Zr3Ag2PdAl3 (P-62m)

Zr3Ag2PdAl3 was built from Zr3Rh2PdAl3 (P-62m) by replacing Rh by Ag.

The geometry is from PBEsol (our DFT code, 420 eV cutoff) under symmetry constraints. Values from the hybrid HSE06 (our DFT code) and the machine-learned potential SevenNet-l3i5 follow a separate relaxation.

Computing times, on virtual CPUs of a shared AMD EPYC server
Method | k-points | One run
PBEsol (our DFT code) | 6×6×10 | 44 s on 1 CPU
r2SCAN (our DFT code) | 6×6×10 | 67 s on 1 CPU
OFR2 (VASP) | 6×6×10 | not given
HSE06 (our DFT code) | 6×6×10 | 73 s on 8 CPUs
HSEsol (our DFT code) | 6×6×10 | 58 s on 8 CPUs
SevenNet-l3i5 | n/a | under 1 s on 1 CPU
PBEsol+DMFT (w2dynamics) | 8×6×6 | not given
One run is the wall time to compute the 9-atom cell from scratch, at fixed geometry with those k-points, plus any analysis of its bands, orbitals and charges, which differs between methods. DMFT's k-points and times are for primitive cells, which can have fewer atoms, and one run covers its bands and all the iterations of its loop.

The cell's proportions changed by 27% as it relaxed. The resistivity is only the part that phonons cause in a perfect, ordered crystal, by the Boltzmann equation with harmonic phonons and no thermal expansion. In tests, half of 74 compounds measured 1.1 to 2 times r2SCAN's value, or 1.2 to 2.1 times PBEsol's, in part from their defects. A quarter measured more, carbides often several times as much, and a few about a third less than was computed. The mean over directions is the inverse of the mean conductivity, and is near a polycrystal's value. HSE06 tends to make a metal's bands too wide and its moments too large, so a GGA is often nearer to measurement. The density of states is a broadened average over interpolated bands, and can be 20% or more from the value at the Fermi level itself.

The crystal is hexagonal (P-62m). Its primitive cell in fractional coordinates:
a, b, c = 6.737, 6.737, 4.111 Å; α, β, γ = 90°, 90°, 120°
Al 0.7577 0 0.5
Al 0.2423 0.2423 0.5
Al 0 0.7577 0.5
Zr 0.4124 0 0
Zr 0.5876 0.5876 0
Zr 0 0.4124 0
Ag 0.3333 0.6667 0.5
Ag 0.6667 0.3333 0.5
Pd 0 0 0

At 0 K, PBEsol finds no imaginary vibration in a supercell of 144 atoms.

Property | PBEsol | HSE06 | SevenNet-l3i5
Formation energy (eV/atom) | −0.477 | −0.501 | −0.477
Volume per atom (Å³) | 17.95 | 18.30 | 18.59
Resistivity from phonons at 300 K (mean over directions), in μΩ cm | 61.6 | n/a | n/a
Bulk modulus (GPa) | 132 | n/a | 116
Density of states at E_F (states/eV per atom) | 0.52 | 0.34 | n/a
Shear modulus (GPa) | 62 | n/a | 28

It has no band gap in PBEsol, and the states at the Fermi level are mainly Zr d. It has none in HSE06 or HSEsol either. Dynamical mean-field theory (PBEsol+DMFT in w2dynamics; U = 5.1 eV and J = 0.7 eV on Pd d) describes the paramagnet at 600 K. Such results depend on U and J. The paramagnet is a Fermi liquid. It has a mass enhancement of 1.0 and no large unscreened d moment.